Relaxed structures: TiCo2Al

In TiCo2Al, one Al atom in 8 was replaced by Si, Ga or Ge. All runs used one cell of 32 atoms, in which the atoms and the lattice relaxed.

Si substituting for Al in TiCo2Al (Fm-3m), 1 in 8, spin-polarized, relaxed in r2SCAN:
{"group": "Fm-3m", "cell": {"a": 11.578}, "sites": [["Al", "4a", 0, 0, 0], ["Al", "24d", 0, 0.25, 0.25], ["Co", "32f", 0.1232, 0.1232, 0.3768], ["Co", "32f", 0.1252, 0.1252, 0.1252], ["Si", "4b", 0, 0, 0.5], ["Ti", "8c", 0.25, 0.25, 0.25], ["Ti", "24e", 0, 0, 0.2503]]}

Si substituting for Al in TiCo2Al (Fm-3m), 1 in 8, spin-polarized, relaxed in PBEsol:
{"group": "Fm-3m", "cell": {"a": 11.505}, "sites": [["Al", "4a", 0, 0, 0], ["Al", "24d", 0, 0.25, 0.25], ["Co", "32f", 0.1231, 0.1231, 0.3769], ["Co", "32f", 0.1252, 0.1252, 0.1252], ["Si", "4b", 0, 0, 0.5], ["Ti", "8c", 0.25, 0.25, 0.25], ["Ti", "24e", 0, 0, 0.2502]]}

Ga substituting for Al in TiCo2Al (Fm-3m), 1 in 8, spin-polarized, relaxed in r2SCAN:
{"group": "Fm-3m", "cell": {"a": 11.596}, "sites": [["Al", "4a", 0, 0, 0], ["Al", "24d", 0, 0.25, 0.25], ["Co", "32f", 0.1248, 0.1248, 0.1248], ["Co", "32f", 0.1256, 0.1256, 0.3744], ["Ga", "4b", 0, 0, 0.5], ["Ti", "8c", 0.25, 0.25, 0.25], ["Ti", "24e", 0, 0, 0.2505]]}

Ga substituting for Al in TiCo2Al (Fm-3m), 1 in 8, spin-polarized, relaxed in PBEsol:
{"group": "Fm-3m", "cell": {"a": 11.522}, "sites": [["Al", "4a", 0, 0, 0], ["Al", "24d", 0, 0.25, 0.25], ["Co", "32f", 0.1248, 0.1248, 0.1248], ["Co", "32f", 0.1255, 0.1255, 0.3745], ["Ga", "4b", 0, 0, 0.5], ["Ti", "8c", 0.25, 0.25, 0.25], ["Ti", "24e", 0, 0, 0.2505]]}

Ge substituting for Al in TiCo2Al (Fm-3m), 1 in 8, spin-polarized, relaxed in r2SCAN:
{"group": "Fm-3m", "cell": {"a": 11.601}, "sites": [["Al", "4a", 0, 0, 0], ["Al", "24d", 0, 0.25, 0.25], ["Co", "32f", 0.1248, 0.1248, 0.1248], ["Co", "32f", 0.1249, 0.1249, 0.3751], ["Ge", "4b", 0, 0, 0.5], ["Ti", "8c", 0.25, 0.25, 0.25], ["Ti", "24e", 0, 0, 0.2497]]}

Ge substituting for Al in TiCo2Al (Fm-3m), 1 in 8, spin-polarized, relaxed in PBEsol:
{"group": "Fm-3m", "cell": {"a": 11.526}, "sites": [["Al", "4a", 0, 0, 0], ["Al", "24d", 0, 0.25, 0.25], ["Co", "32f", 0.1248, 0.1248, 0.3752], ["Co", "32f", 0.1249, 0.1249, 0.1249], ["Ge", "4b", 0, 0, 0.5], ["Ti", "8c", 0.25, 0.25, 0.25], ["Ti", "24e", 0, 0, 0.2497]]}
